Relaxed structures from a DFT study of Sn on Hf's site in HfSiO4 (I41/amd)

They can include metastable forms and reference structures, such as a clean host or a free molecule. Learned potentials proposed many of the starting structures, and made any amorphous part.

A periodic cell (Hf15O64Si16Sn), relaxed in DD-RSH-CAM:
96
Lattice="6.5812 -6.5812 5.9708 6.5812 6.5812 5.9708 -6.5812 -6.5812 5.9708" pbc="T T T"
O -1.204 -1.646 2.655
O 1.205 -1.646 2.656
Si 0 -1.646 3.731
Hf 3.292 1.645 3.729
O 3.306 -2.85 4.15
O 3.305 -0.442 4.15
O 0.001 -2.851 4.806
O 0 -0.441 4.806
Hf 0 -4.94 5.224
Si 3.316 -1.646 5.226
O -4.495 -4.938 5.64
O -2.085 -4.936 5.641
O 2.086 -4.936 5.641
O 4.494 -4.938 5.639
O 2.086 1.643 5.64
O 4.495 1.646 5.639
O 2.11 -1.646 6.302
O 4.519 -1.646 6.318
Si -3.291 -4.936 6.717
Si 3.291 -4.936 6.716
Hf 0 -1.647 6.712
Sn 6.582 -1.646 6.716
Si 3.291 1.644 6.716
Hf 6.583 4.935 6.721
O 0.001 -6.139 7.133
O 6.581 -6.118 7.131
O 0.001 -3.729 7.131
O 6.581 -3.708 7.116
O 6.581 0.417 7.117
O 6.581 2.826 7.131
O -3.292 -6.143 7.791
O 3.292 -6.142 7.792
O -3.289 -3.733 7.793
O 3.289 -3.733 7.793
O 3.289 0.441 7.794
O 3.292 2.849 7.792
Hf -3.288 -8.227 8.208
Hf 3.288 -8.228 8.211
Si 0 -4.933 8.206
Si 6.581 -4.912 8.207
Hf 3.295 -1.645 8.216
Si 6.582 1.62 8.207
O -1.205 -8.227 8.619
O 1.205 -8.228 8.62
O -1.202 -1.646 8.623
O 1.203 -1.646 8.623
O 5.369 -1.646 8.641
O 7.793 -1.646 8.64
O -1.205 -4.933 9.281
O 1.205 -4.932 9.281
O 5.377 -4.922 9.282
O 7.786 -4.922 9.283
O 5.377 1.63 9.283
O 7.786 1.63 9.283
Si 0 -8.228 9.697
Hf 3.29 -4.936 9.703
Si 0 -1.646 9.702
Si 6.581 -1.647 9.706
Hf 3.291 1.644 9.703
Hf 9.872 1.644 9.701
O 3.277 -9.432 10.121
O 3.277 -7.023 10.121
O 3.286 -2.852 10.123
O 9.877 -2.851 10.123
O 3.286 -0.441 10.123
O 9.877 -0.442 10.122
O 0 -9.44 10.762
O 0.001 -7.016 10.764
O 6.582 -2.851 10.784
O 0 -2.849 10.781
O 0 -0.444 10.781
O 6.582 -0.442 10.784
Hf 0 -11.514 11.189
Si 3.267 -8.228 11.196
Hf 0.001 -4.941 11.189
Hf 6.581 -4.934 11.194
Si 3.287 -1.646 11.197
Si 9.876 -1.646 11.197
O 2.087 -4.936 11.611
O 4.496 -4.938 11.612
O 2.063 -8.227 12.286
O 4.473 -8.227 12.272
O 2.083 -1.646 12.272
O 4.494 -1.647 12.27
O 8.67 -1.646 12.271
O 11.08 -1.646 12.273
Si 3.29 -4.937 12.688
Hf 6.581 -1.645 12.687
O 6.582 -6.145 13.102
O 6.582 -3.734 13.104
O 3.292 -6.141 13.764
O 3.29 -3.731 13.763
Hf 3.287 -8.228 14.184
Si 6.581 -4.94 14.177
O 5.376 -4.942 15.251
O 7.787 -4.941 15.251

A periodic cell (Hf15O64Si16Sn, charge -1, net moment 1 μB), relaxed in DD-RSH-CAM:
96
Lattice="6.5812 -6.5812 5.9708 6.5812 6.5812 5.9708 -6.5812 -6.5812 5.9708" pbc="T T T"
O -1.209 -1.644 2.665
O 1.21 -1.644 2.664
Si 0.001 -1.644 3.731
Hf 3.296 1.651 3.732
O 3.285 -2.849 4.142
O 3.285 -0.439 4.142
O 0 -2.853 4.798
O 0 -0.434 4.797
Hf 0.001 -4.933 5.23
Si 3.257 -1.643 5.22
O -4.49 -4.937 5.636
O -2.084 -4.931 5.645
O 2.085 -4.931 5.645
O 4.491 -4.936 5.637
O 2.085 1.644 5.645
O 4.491 1.649 5.637
O 2.037 -1.643 6.274
O 4.41 -1.644 6.334
Si -3.291 -4.933 6.716
Si 3.293 -4.933 6.716
Hf 0.001 -1.643 6.721
Sn 6.581 -1.644 6.715
Si 3.293 1.645 6.716
Hf 6.581 4.938 6.712
O 0.001 -6.133 7.144
O 6.582 -3.815 7.098
O 0.001 -3.729 7.127
O 6.582 0.528 7.098
O 6.582 -6.188 7.158
O 6.582 2.9 7.157
O -3.294 -6.14 7.787
O 3.295 -6.14 7.787
O -3.288 -3.735 7.796
O 3.289 -3.734 7.796
O 3.289 0.447 7.797
O 3.294 2.853 7.787
Hf -3.291 -8.225 8.204
Hf 3.292 -8.225 8.202
Si 6.582 -4.968 8.213
Si 0.001 -4.925 8.211
Hf 3.305 -1.643 8.21
Si 6.582 1.681 8.212
O -1.209 -8.225 8.59
O 1.21 -8.225 8.59
O -1.205 -1.643 8.628
O 1.206 -1.643 8.628
O 5.323 -1.644 8.747
O 7.84 -1.644 8.747
O -1.212 -4.908 9.272
O 1.214 -4.908 9.272
O 5.377 -4.94 9.291
O 7.787 -4.94 9.29
O 5.377 1.654 9.29
O 7.787 1.654 9.29
Si 0 -8.225 9.668
Hf 3.287 -4.93 9.701
Si 0.001 -1.643 9.702
Si 6.582 -1.644 9.736
Hf 3.287 1.643 9.701
Hf 9.877 1.643 9.703
O 3.297 -9.43 10.113
O 3.297 -7.02 10.113
O 3.265 -2.856 10.131
O 9.898 -2.857 10.131
O 3.266 -0.431 10.131
O 9.898 -0.43 10.131
O 0.001 -9.483 10.656
O 0.001 -6.966 10.656
O 6.582 -2.853 10.814
O 0.001 -2.849 10.776
O 0.001 -0.438 10.776
O 6.581 -0.434 10.813
Hf 0 -11.502 11.192
Si 3.325 -8.225 11.191
Hf 0 -4.947 11.192
Hf 6.582 -4.935 11.201
Si 3.282 -1.643 11.192
Si 9.881 -1.643 11.192
O 2.091 -4.932 11.607
O 4.497 -4.938 11.616
O 4.545 -8.224 12.245
O 2.172 -8.225 12.305
O 2.086 -1.643 12.277
O 4.49 -1.643 12.26
O 8.673 -1.643 12.259
O 11.078 -1.643 12.277
Si 3.29 -4.936 12.687
Hf 6.582 -1.643 12.688
O 6.582 -6.139 13.097
O 6.582 -3.735 13.114
O 3.293 -6.134 13.767
O 3.288 -3.728 13.758
Hf 3.278 -8.225 14.183
Si 6.582 -4.943 14.182
O 5.369 -4.96 15.242
O 7.795 -4.96 15.243

A periodic cell (Hf15O64Si16Sn, charge -2), relaxed in DD-RSH-CAM:
96
Lattice="6.5812 -6.5812 5.9708 6.5812 6.5812 5.9708 -6.5812 -6.5812 5.9708" pbc="T T T"
O -1.218 -1.64 2.671
O 1.219 -1.64 2.672
Si 0 -1.641 3.725
Hf 3.296 1.652 3.724
O 3.27 -2.848 4.125
O 3.274 -0.437 4.127
O 0.001 -2.861 4.777
O 0 -0.424 4.779
Hf -0.001 -4.927 5.229
Si 3.204 -1.643 5.205
O -4.488 -4.934 5.625
O -2.085 -4.925 5.646
O 2.085 -4.926 5.645
O 4.488 -4.934 5.624
O 2.085 1.64 5.645
O 4.488 1.65 5.624
O 1.966 -1.641 6.228
O 4.304 -1.647 6.345
Si -3.296 -4.928 6.711
Si 3.296 -4.928 6.71
Hf 0 -1.642 6.718
Sn 6.582 -1.642 6.711
Si 3.296 1.643 6.71
Hf 6.582 4.94 6.702
O 0.001 -6.13 7.146
O 6.582 -3.917 7.076
O 0.001 -3.729 7.116
O 6.581 0.637 7.075
O 6.581 -6.255 7.19
O 6.582 2.976 7.195
O -3.298 -6.139 7.775
O 3.298 -6.139 7.775
O -3.289 -3.736 7.797
O 3.289 -3.737 7.797
O 3.29 0.451 7.796
O 3.299 2.854 7.775
Hf -3.296 -8.224 8.191
Hf 3.297 -8.224 8.193
Si 6.582 -5.018 8.215
Si 0 -4.919 8.207
Hf 3.316 -1.643 8.206
Si 6.582 1.736 8.216
O -1.216 -8.225 8.558
O 1.216 -8.225 8.558
O -1.208 -1.643 8.625
O 1.209 -1.643 8.625
O 5.272 -1.643 8.853
O 7.892 -1.643 8.853
O 5.376 -4.952 9.294
O 7.787 -4.952 9.294
O -1.222 -4.882 9.253
O 1.223 -4.881 9.253
O 5.376 1.668 9.294
O 7.787 1.667 9.295
Si 0 -8.224 9.634
Hf 3.286 -4.929 9.696
Si 0 -1.643 9.696
Hf 3.287 1.644 9.697
Hf 9.876 1.644 9.695
Si 6.582 -1.642 9.758
O 3.312 -9.429 10.096
O 3.308 -7.018 10.097
O 3.241 -2.865 10.138
O 9.922 -2.864 10.138
O 3.24 -0.42 10.138
O 9.923 -0.42 10.138
O 0 -9.533 10.54
O 0 -6.912 10.537
O 0 -2.85 10.767
O 6.582 -2.859 10.833
O 0 -0.434 10.766
O 6.582 -0.426 10.834
Hf 0.001 -11.489 11.187
Si 3.377 -8.224 11.175
Hf 0.001 -4.957 11.185
Hf 6.581 -4.94 11.2
Si 3.278 -1.642 11.183
Si 9.885 -1.642 11.184
O 2.093 -4.931 11.595
O 4.497 -4.941 11.616
O 4.616 -8.222 12.198
O 4.488 -1.643 12.246
O 8.675 -1.642 12.246
O 2.278 -8.228 12.315
O 2.087 -1.642 12.274
O 11.076 -1.642 12.275
Si 3.285 -4.939 12.681
Hf 6.581 -1.642 12.681
O 6.582 -6.137 13.089
O 6.582 -3.737 13.115
O 3.283 -3.727 13.746
O 3.291 -6.131 13.767
Hf 3.266 -8.224 14.175
Si 6.581 -4.946 14.179
O 5.359 -4.983 15.224
O 7.804 -4.983 15.224

A periodic cell (Hf15O64Si16Sn, charge +1, net moment 1 μB), relaxed in DD-RSH-CAM:
96
Lattice="6.5812 -6.5812 5.9708 6.5812 6.5812 5.9708 -6.5812 -6.5812 5.9708" pbc="T T T"
O -1.203 -1.65 2.66
O 1.2 -1.648 2.663
Si -0.003 -1.659 3.74
Hf 3.286 1.64 3.739
O 3.317 -2.849 4.156
O 3.324 -0.444 4.158
O -0.004 -2.867 4.806
O -0.006 -0.459 4.822
Hf 0.003 -4.947 5.219
Si 3.333 -1.647 5.236
O -2.082 -4.945 5.636
O 2.09 -4.928 5.636
O 4.506 -4.931 5.645
O 2.093 1.641 5.643
O 4.506 1.662 5.641
O -4.497 -4.93 5.65
O 2.117 -1.651 6.305
O 4.547 -1.632 6.327
Si -3.284 -4.936 6.719
Si 3.296 -4.932 6.716
Hf -0.004 -1.653 6.709
Si 3.3 1.647 6.718
Hf 6.58 4.951 6.74
Sn 6.57 -1.727 6.887
O 6.584 0.372 7.045
O 0.033 -6.152 7.148
O 6.586 -6.135 7.135
O -0.022 -3.734 7.13
O 6.584 -3.744 7.138
O 6.586 2.808 7.134
O -3.285 -6.141 7.798
O 3.287 -6.139 7.791
O -3.284 -3.73 7.796
O 3.312 -3.726 7.791
O 3.29 0.441 7.793
O 3.306 2.85 7.797
Hf -3.309 -8.229 8.205
Hf 3.301 -8.23 8.206
Si 6.586 -4.95 8.228
Si 0.026 -4.936 8.204
Hf 3.273 -1.642 8.22
Si 6.584 1.568 8.183
O -1.219 -8.264 8.591
O 1.208 -8.299 8.595
O -1.203 -1.635 8.621
O 1.199 -1.638 8.621
O 5.38 -1.662 8.667
O 7.789 -1.67 8.666
O -1.173 -4.984 9.303
O 1.224 -4.859 9.279
O 5.383 -4.945 9.295
O 7.791 -4.946 9.296
O 5.382 1.584 9.261
O 7.785 1.586 9.262
Si -0.01 -8.312 9.616
Hf 3.298 -4.931 9.7
Si 6.585 -1.661 9.745
Si -0.001 -1.606 9.695
Hf 3.296 1.645 9.702
Hf 9.873 1.646 9.703
O 3.265 -9.432 10.132
O 3.242 -7.024 10.116
O 9.896 -2.852 10.121
O 3.279 -2.848 10.122
O 3.272 -0.44 10.119
O 9.89 -0.443 10.12
O -0.096 -6.876 10.477
O 0.008 -9.318 10.845
O 6.584 -2.868 10.801
O -0.009 -2.803 10.786
O 6.585 -0.453 10.801
O 0.001 -0.413 10.778
Hf 0.005 -11.518 11.194
Si 3.232 -8.222 11.203
Hf 6.582 -4.954 11.213
Hf 0.011 -4.808 11.194
Si 3.281 -1.643 11.196
Si 9.887 -1.647 11.196
O 2.078 -4.936 11.615
O 4.491 -4.944 11.613
O 2.003 -8.183 12.274
O 4.441 -8.225 12.28
O 2.074 -1.645 12.274
O 4.488 -1.643 12.264
O 8.678 -1.649 12.264
O 11.089 -1.643 12.277
Si 3.289 -4.938 12.69
Hf 6.585 -1.658 12.663
O 6.582 -6.151 13.117
O 6.577 -3.743 13.1
O 3.297 -6.139 13.77
O 3.282 -3.731 13.764
Hf 3.305 -8.22 14.192
Si 6.584 -4.938 14.183
O 5.387 -4.905 15.269
O 7.783 -4.909 15.267
